Relaxed structures: SnSi9

In SnSi9, every Sn atom was replaced by C or Ge. Each began in the structure of SnSi9, and the atoms and the lattice relaxed within its symmetry.

GeSi9 (I-4), held on the lattice of SnSi9, relaxed in r2SCAN (VASP):
{"group": "I-4", "cell": {"a": 8.762, "c": 5.549}, "sites": [["Ge", "2d", 0, 0.5, 0.75], ["Si", "2b", 0, 0, 0.5], ["Si", "8g", 0.0999, 0.1991, 0.2498], ["Si", "8g", 0.1015, 0.7026, 0.0044]]}

GeSi9 (I-4), held on the lattice of SnSi9, relaxed in PBEsol (GPAW):
{"group": "I-4", "cell": {"a": 8.755, "c": 5.546}, "sites": [["Ge", "2d", 0, 0.5, 0.75], ["Si", "2b", 0, 0, 0.5], ["Si", "8g", 0.0999, 0.199, 0.2498], ["Si", "8g", 0.1016, 0.7029, 0.0049]]}
